Relaxed structures: Ga7AlN4P4

In Ga7AlN4P4, every Ga atom was replaced by B or In. Each began in the structure of Ga7AlN4P4, and the atoms and the lattice relaxed within its symmetry.

Ga7AlN4P4 (P3m1), relaxed in PBEsol (our DFT code) (doubtful: the result may have an error that comes from the set-up or the analysis):
{"group": "P3m1", "cell": {"a": 3.503, "c": 23.131}, "sites": [["Al", "1a", 0, 0, 0.5956], ["Ga", "1a", 0, 0, 0.1346], ["Ga", "1a", 0, 0, 0.3861], ["Ga", "1a", 0, 0, 0.884], ["Ga", "1c", "2/3", "1/3", 0.027], ["Ga", "1c", "2/3", "1/3", 0.2417], ["Ga", "1c", "2/3", "1/3", 0.4927], ["Ga", "1c", "2/3", "1/3", 0.7412], ["N", "1a", 0, 0, 0.2187], ["N", "1a", 0, 0, 0.4714], ["N", "1c", "2/3", "1/3", 0.1115], ["N", "1c", "2/3", "1/3", 0.5771], ["P", "1a", 0, 0, 0.6986], ["P", "1a", 0, 0, 0.9842], ["P", "1c", "2/3", "1/3", 0.3438], ["P", "1c", "2/3", "1/3", 0.8417]]}

Ga7AlN4P4 (P3m1), relaxed in r2SCAN-L (VASP) (doubtful: the result may have an error that comes from the set-up or the analysis):
{"group": "P3m1", "cell": {"a": 3.52, "c": 23.176}, "sites": [["Al", "1a", 0, 0, 0.5972], ["Ga", "1a", 0, 0, 0.1341], ["Ga", "1a", 0, 0, 0.3861], ["Ga", "1a", 0, 0, 0.883], ["Ga", "1c", "2/3", "1/3", 0.0258], ["Ga", "1c", "2/3", "1/3", 0.2421], ["Ga", "1c", "2/3", "1/3", 0.4939], ["Ga", "1c", "2/3", "1/3", 0.7406], ["N", "1a", 0, 0, 0.2184], ["N", "1a", 0, 0, 0.4716], ["N", "1c", "2/3", "1/3", 0.1108], ["N", "1c", "2/3", "1/3", 0.5781], ["P", "1a", 0, 0, 0.699], ["P", "1a", 0, 0, 0.9836], ["P", "1c", "2/3", "1/3", 0.3443], ["P", "1c", "2/3", "1/3", 0.8414]]}

B7AlN4P4 (P3m1), relaxed in PBEsol (our DFT code) (doubtful: the result may have an error that comes from the set-up or the analysis):
{"group": "P3m1", "cell": {"a": 2.959, "c": 19.715}, "sites": [["Al", "1a", 0, 0, 0.5964], ["B", "1a", 0, 0, 0.1353], ["B", "1a", 0, 0, 0.378], ["B", "1a", 0, 0, 0.8907], ["B", "1c", "2/3", "1/3", 0.0285], ["B", "1c", "2/3", "1/3", 0.2392], ["B", "1c", "2/3", "1/3", 0.4851], ["B", "1c", "2/3", "1/3", 0.7551], ["N", "1a", 0, 0, 0.2137], ["N", "1a", 0, 0, 0.4583], ["N", "1c", "2/3", "1/3", 0.1088], ["N", "1c", "2/3", "1/3", 0.5621], ["P", "1a", 0, 0, 0.7176], ["P", "1a", 0, 0, 0.9888], ["P", "1c", "2/3", "1/3", 0.3387], ["P", "1c", "2/3", "1/3", 0.8537]]}

B7AlN4P4 (P3m1), relaxed in r2SCAN-L (VASP) (doubtful: the result may have an error that comes from the set-up or the analysis):
{"group": "P3m1", "cell": {"a": 2.977, "c": 19.711}, "sites": [["Al", "1a", 0, 0, 0.5966], ["B", "1a", 0, 0, 0.1353], ["B", "1a", 0, 0, 0.3778], ["B", "1a", 0, 0, 0.8899], ["B", "1c", "2/3", "1/3", 0.0273], ["B", "1c", "2/3", "1/3", 0.2398], ["B", "1c", "2/3", "1/3", 0.4861], ["B", "1c", "2/3", "1/3", 0.7542], ["N", "1a", 0, 0, 0.2138], ["N", "1a", 0, 0, 0.4588], ["N", "1c", "2/3", "1/3", 0.1084], ["N", "1c", "2/3", "1/3", 0.5632], ["P", "1a", 0, 0, 0.7173], ["P", "1a", 0, 0, 0.9887], ["P", "1c", "2/3", "1/3", 0.3392], ["P", "1c", "2/3", "1/3", 0.8535]]}

In7AlN4P4 (P3m1), unstable to distortion according to a learned potential, relaxed in PBEsol (our DFT code) (doubtful: the result may have an error that comes from the set-up or the analysis):
{"group": "P3m1", "cell": {"a": 3.774, "c": 25.133}, "sites": [["Al", "1a", 0, 0, 0.5982], ["In", "1a", 0, 0, 0.134], ["In", "1a", 0, 0, 0.3894], ["In", "1a", 0, 0, 0.8812], ["In", "1c", "2/3", "1/3", 0.0253], ["In", "1c", "2/3", "1/3", 0.2428], ["In", "1c", "2/3", "1/3", 0.4972], ["In", "1c", "2/3", "1/3", 0.7368], ["N", "1a", 0, 0, 0.22], ["N", "1a", 0, 0, 0.4761], ["N", "1c", "2/3", "1/3", 0.1111], ["N", "1c", "2/3", "1/3", 0.5834], ["P", "1a", 0, 0, 0.6927], ["P", "1a", 0, 0, 0.9805], ["P", "1c", "2/3", "1/3", 0.3449], ["P", "1c", "2/3", "1/3", 0.8366]]}

In7AlN4P4 (P3m1), unstable to distortion according to a learned potential, relaxed in r2SCAN-L (VASP) (doubtful: the result may have an error that comes from the set-up or the analysis):
{"group": "P3m1", "cell": {"a": 3.804, "c": 25.224}, "sites": [["Al", "1a", 0, 0, 0.5999], ["In", "1a", 0, 0, 0.134], ["In", "1a", 0, 0, 0.3886], ["In", "1a", 0, 0, 0.8806], ["In", "1c", "2/3", "1/3", 0.0244], ["In", "1c", "2/3", "1/3", 0.2432], ["In", "1c", "2/3", "1/3", 0.4976], ["In", "1c", "2/3", "1/3", 0.7365], ["N", "1a", 0, 0, 0.22], ["N", "1a", 0, 0, 0.4754], ["N", "1c", "2/3", "1/3", 0.1108], ["N", "1c", "2/3", "1/3", 0.5839], ["P", "1a", 0, 0, 0.6931], ["P", "1a", 0, 0, 0.9804], ["P", "1c", "2/3", "1/3", 0.3449], ["P", "1c", "2/3", "1/3", 0.8367]]}
